Relaxed structures: Al4CO4

In Al4CO4, a fraction x of the O atoms was replaced by S. Every composition used one cell of 18 atoms with 8 of these sites, and the atoms and the lattice relaxed.

Al8C2S3O5 (P1), relaxed in PBEsol (VASP):
18
Lattice="3.1351 -4.5971 0.0193 2.9105 4.4466 0.066 0.1349 0.0498 9.5498" pbc="T T T"
Al 2.862 4.244 0.363
Al 2.968 1.304 0.551
S 3.122 -0.719 1.489
C 2.928 2.8 1.784
Al 1.662 -1.778 2.721
Al 4.507 -1.639 2.95
O 3.133 -2.871 3.306
O 4.514 -0.629 4.508
Al 3 -3.931 4.773
S 1.297 -1.068 4.799
Al 3.332 -1.096 5.813
C 3.307 -2.943 6.433
O 3.236 0.298 6.943
Al 1.698 1.165 7.489
Al 4.652 1.279 7.6
S 3.102 3.007 7.931
O 1.534 0.823 9.268
O 4.79 0.854 9.347

Al8C2S3O5 (P1), relaxed in r2SCAN (VASP):
18
Lattice="3.1312 -4.611 0.0189 2.9008 4.4559 0.0636 0.1304 0.0476 9.5348" pbc="T T T"
Al 2.858 4.242 0.345
Al 2.959 1.292 0.55
S 3.104 -0.704 1.52
C 2.91 2.794 1.771
Al 1.647 -1.786 2.713
Al 4.492 -1.65 2.947
O 3.111 -2.873 3.309
O 4.512 -0.645 4.508
Al 2.99 -3.937 4.765
S 1.319 -1.02 4.764
Al 3.326 -1.1 5.808
C 3.294 -2.947 6.425
O 3.226 0.294 6.93
Al 1.696 1.177 7.474
Al 4.638 1.271 7.589
S 3.097 2.992 7.921
O 1.529 0.811 9.243
O 4.773 0.83 9.325

Al8C2S5O3 (P1), relaxed in PBEsol (VASP):
18
Lattice="3.0525 -4.6835 -0.0625 3.1771 4.7674 0.0805 0.0284 0.152 9.8771" pbc="T T T"
Al 2.788 4.151 0.36
Al 3.323 1.268 0.773
S 3.325 -0.895 1.356
C 3.224 2.855 1.88
Al 1.696 -1.571 2.745
Al 4.627 -1.912 2.906
O 2.946 -2.713 3.442
S 1.972 0.115 4.329
Al 3.022 -3.722 4.932
S 5.1 -0.944 4.94
Al 3.109 -0.878 6.086
C 2.932 -2.762 6.633
O 3.089 0.584 7.146
Al 1.587 1.581 7.642
Al 4.555 1.53 7.814
S 3.072 3.342 8.122
O 4.704 0.969 9.527
S 1.255 1.145 9.82

Al8C2S5O3 (P1), relaxed in r2SCAN (VASP):
18
Lattice="3.0522 -4.7087 -0.0476 3.1796 4.7947 0.0729 0.0404 0.1293 9.868" pbc="T T T"
Al 2.805 4.179 0.34
Al 3.329 1.27 0.77
S 3.328 -0.876 1.384
C 3.238 2.864 1.864
Al 1.708 -1.603 2.747
Al 4.637 -1.89 2.901
O 2.975 -2.727 3.444
S 1.939 0.048 4.363
Al 3.027 -3.736 4.932
S 5.067 -0.904 4.918
Al 3.108 -0.9 6.105
C 2.949 -2.79 6.642
O 3.1 0.568 7.148
Al 1.601 1.569 7.636
Al 4.567 1.518 7.809
S 3.086 3.317 8.115
O 4.715 0.941 9.515
S 1.279 1.108 9.804

Al8C2S7O (Cm), relaxed in HSE06 (VASP):
{"group": "Cm", "cell": {"a": 9.971, "b": 6.671, "c": 10.085, "beta": 94.43}, "sites": [["Al", "2a", 0.0928, 0, 0.9914], ["Al", "2a", 0.1141, 0.5, 0.395], ["Al", "2a", 0.3774, 0, 0.9164], ["Al", "2a", 0.4127, 0.5, 0.4673], ["Al", "4b", 0.1753, 0.2438, 0.721], ["Al", "4b", 0.303, 0.2318, 0.2148], ["C", "2a", 0.1959, 0, 0.8304], ["C", "2a", 0.2802, 0.5, 0.3031], ["O", "2a", 0.21, 0, 0.1372], ["S", "2a", 0.0537, 0.5, 0.7946], ["S", "2a", 0.3367, 0.5, 0.6816], ["S", "2a", 0.3873, 0, 0.3613], ["S", "4b", 0.0961, 0.2146, 0.5061], ["S", "4b", 0.4451, 0.2567, 0.048]]}

Al8C2S7O (Cm), relaxed in PBEsol (VASP):
{"group": "Cm", "cell": {"a": 9.915, "b": 6.687, "c": 9.993, "beta": 94.85}, "sites": [["Al", "2a", 0.0906, 0, 0.9908], ["Al", "2a", 0.112, 0.5, 0.3928], ["Al", "2a", 0.3777, 0, 0.9183], ["Al", "2a", 0.4131, 0.5, 0.4683], ["Al", "4b", 0.1742, 0.2446, 0.7203], ["Al", "4b", 0.3023, 0.2305, 0.2178], ["C", "2a", 0.194, 0, 0.8306], ["C", "2a", 0.28, 0.5, 0.3023], ["O", "2a", 0.212, 0, 0.1375], ["S", "2a", 0.0362, 0.5, 0.7729], ["S", "2a", 0.339, 0.5, 0.6871], ["S", "2a", 0.3833, 0, 0.3712], ["S", "4b", 0.102, 0.2095, 0.5006], ["S", "4b", 0.4526, 0.2509, 0.0546]]}

Al8C2S7O (Cm), relaxed in r2SCAN (VASP):
{"group": "Cm", "cell": {"a": 9.958, "b": 6.683, "c": 10.074, "beta": 94.51}, "sites": [["Al", "2a", 0.0919, 0, 0.9913], ["Al", "2a", 0.114, 0.5, 0.3945], ["Al", "2a", 0.3775, 0, 0.9164], ["Al", "2a", 0.4139, 0.5, 0.4675], ["Al", "4b", 0.1759, 0.2441, 0.7212], ["Al", "4b", 0.3022, 0.2315, 0.2151], ["C", "2a", 0.1956, 0, 0.8305], ["C", "2a", 0.2805, 0.5, 0.3032], ["O", "2a", 0.209, 0, 0.1377], ["S", "2a", 0.0518, 0.5, 0.792], ["S", "2a", 0.3384, 0.5, 0.6829], ["S", "2a", 0.3868, 0, 0.362], ["S", "4b", 0.0973, 0.2148, 0.5057], ["S", "4b", 0.4448, 0.2566, 0.0482]]}

Al4CS4 (Cmc21), relaxed in PBEsol (VASP):
{"group": "Cmc2_1", "cell": {"a": 6.809, "b": 10.038, "c": 10.326}, "sites": [["Al", "4a", 0, 0.0673, 0.9751], ["Al", "4a", 0, 0.3593, 0.9079], ["Al", "8b", 0.2476, 0.1733, 0.7229], ["C", "4a", 0, 0.1865, 0.8218], ["S", "4a", 0, 0.1632, 0.1811], ["S", "4a", 0, 0.4373, 0.3174], ["S", "8b", 0.22, 0.104, 0.5151]]}

Al4CS4 (Cmc21), relaxed in r2SCAN (VASP):
{"group": "Cmc2_1", "cell": {"a": 6.792, "b": 10.072, "c": 10.378}, "sites": [["Al", "4a", 0, 0.0672, 0.976], ["Al", "4a", 0, 0.3593, 0.9072], ["Al", "8b", 0.247, 0.1724, 0.7231], ["C", "4a", 0, 0.1862, 0.8231], ["S", "4a", 0, 0.1649, 0.1805], ["S", "4a", 0, 0.4415, 0.3119], ["S", "8b", 0.2235, 0.1005, 0.5171]]}
